Relaxed structures: LiGaMn2O6

One point defect at a time was put into LiGaMn2O6: Li vacancy; O vacancy (site 1 of 2). The perfect cell has 40 atoms. Its lattice was held, and the atoms relaxed.

LiGaMn2O6 (R3), spin-polarized, relaxed in PBEsol:
{"group": "R3", "cell": {"a": 4.889, "c": 13.106}, "sites": [["Ga", "3a", 0, 0, 0.4974], ["Li", "3a", 0, 0, 0.001], ["Mn", "3a", 0, 0, 0.2906], ["Mn", "3a", 0, 0, 0.7894], ["O", "9b", 0.0112, 0.3684, 0.5519], ["O", "9b", 0.0169, 0.6317, 0.0546]]}

A neutral Li vacancy in LiGaMn2O6 (R3), 40-atom cell, spin-polarized, relaxed in r2SCAN:
{"group": "R3", "cell": {"a": 9.784, "c": 13.15}, "sites": [["Ga", "3a", 0, 0, 0.5017], ["Ga", "9b", 0.001, 0.5001, 0.5033], ["Li", "9b", 0.0019, 0.5006, 0.999], ["Mn", "3a", 0, 0, 0.2076], ["Mn", "3a", 0, 0, 0.7091], ["Mn", "9b", 0.0041, 0.5019, 0.7094], ["Mn", "9b", 0.1667, 0.3342, 0.5443], ["O", "9b", 0.005, 0.8215, 0.4475], ["O", "9b", 0.0055, 0.3227, 0.4473], ["O", "9b", 0.0069, 0.6922, 0.9457], ["O", "9b", 0.0083, 0.1961, 0.9451], ["O", "9b", 0.0128, 0.8474, 0.1179], ["O", "9b", 0.0165, 0.1574, 0.6113], ["O", "9b", 0.1719, 0.1555, 0.7817], ["O", "9b", 0.1758, 0.0272, 0.2777]]}

A neutral Li vacancy in LiGaMn2O6 (R3), 40-atom cell, spin-polarized, relaxed in PBEsol:
{"group": "R3", "cell": {"a": 9.779, "c": 13.106}, "sites": [["Ga", "3a", 0, 0, 0.5006], ["Ga", "9b", 0.0009, 0.5003, 0.5025], ["Li", "9b", 0.002, 0.5009, 0.9988], ["Mn", "3a", 0, 0, 0.2083], ["Mn", "3a", 0, 0, 0.7093], ["Mn", "9b", 0.0045, 0.502, 0.7097], ["Mn", "9b", 0.1665, 0.3345, 0.5451], ["O", "9b", 0.0049, 0.8203, 0.4473], ["O", "9b", 0.0055, 0.3218, 0.4472], ["O", "9b", 0.0063, 0.6928, 0.9458], ["O", "9b", 0.0077, 0.1965, 0.9453], ["O", "9b", 0.0144, 0.8488, 0.1177], ["O", "9b", 0.0174, 0.158, 0.6114], ["O", "9b", 0.1719, 0.1543, 0.7815], ["O", "9b", 0.175, 0.0277, 0.2779]]}

A neutral O vacancy (site 1 of 2) in LiGaMn2O6 (R3), 40-atom cell, spin-polarized, relaxed in r2SCAN:
39
Lattice="-4.8918 2.8243 -4.3832 4.8918 2.8243 -4.3832 0 -5.6485 -4.3832" pbc="T T T"
O 1.615 0.146 -10.27
O -0.903 1.318 -10.284
O -0.718 -1.53 -10.237
Mn 0 -0.011 -9.341
Li -2.453 1.402 -8.757
Li 2.443 1.424 -8.735
Li 0.037 -2.764 -8.638
O -1.819 -2.881 -8.068
O -4.035 -1.194 -8.055
O 0.91 -1.222 -8.099
O 3.442 -0.139 -8.051
O 3.074 -2.929 -8.043
O -1.443 -0.113 -7.995
O 0.57 1.308 -7.983
O -1.622 3.006 -8.026
O 0.957 4.18 -8.001
Mn 0.001 2.875 -7.159
Mn -2.455 -1.406 -7.125
Mn 2.5 -1.436 -7.137
Ga 0.103 -0.154 -6.731
O -0.697 -4.281 -5.905
O 1.615 -2.686 -5.904
O -0.914 -1.481 -5.892
O 1.775 -0.07 -5.895
O -3.132 -0.04 -5.891
O 4.043 1.552 -5.903
O 1.486 2.708 -5.897
O -3.387 2.752 -5.929
Mn 0.006 -2.826 -4.927
Mn -2.515 1.45 -4.909
Mn 2.438 1.401 -4.935
Li -0.017 -5.621 -4.394
O 0.613 -1.486 -3.671
O -1.589 0.243 -3.706
O 0.946 1.28 -3.711
Mn -0.014 0.006 -2.768
Ga 0.011 -2.808 -2.243
Ga -2.455 1.406 -2.234
Ga 2.429 1.412 -2.248

A neutral O vacancy (site 1 of 2) in LiGaMn2O6 (R3), 40-atom cell, spin-polarized, relaxed in PBEsol:
39
Lattice="-4.8893 2.8228 -4.3685 4.8893 2.8228 -4.3685 0 -5.6456 -4.3685" pbc="T T T"
O 1.601 0.134 -10.251
O -0.679 -1.523 -10.215
O -0.928 1.307 -10.244
Mn -0.001 0.003 -9.285
Li 4.885 -2.822 -8.73
Li 0.044 -2.754 -8.628
O -1.825 -2.9 -8.057
O 3.048 -2.902 -8.01
O -4.031 -1.201 -8.03
O 0.864 -1.167 -8.005
O -1.455 -0.124 -7.99
O 3.426 -0.146 -8.021
O 0.579 1.345 -8.039
O -1.596 3.019 -8.002
O 0.978 4.086 -7.994
Mn -2.448 -1.424 -7.127
Mn 2.451 -1.406 -7.12
Mn -0.009 2.845 -7.146
Ga -0.005 0.03 -6.588
O -0.677 -4.287 -5.88
O 1.598 -2.673 -5.873
O -0.926 -1.514 -5.883
O -3.098 -0.051 -5.892
O 1.769 -0.044 -5.865
O 4.047 1.554 -5.87
O -3.363 2.724 -5.901
O 1.491 2.693 -5.867
Mn -0.004 -2.821 -4.927
Mn -2.452 1.427 -4.932
Mn 2.441 1.407 -4.922
Li -2.441 -1.406 -4.369
Li 2.434 -1.419 -4.361
O 0.604 -1.491 -3.658
O -1.559 0.226 -3.692
O 0.961 1.268 -3.682
Mn 0.001 -0.004 -2.764
Ga 0.012 -2.827 -2.22
Ga -2.446 1.391 -2.227
Ga 2.443 1.418 -2.214
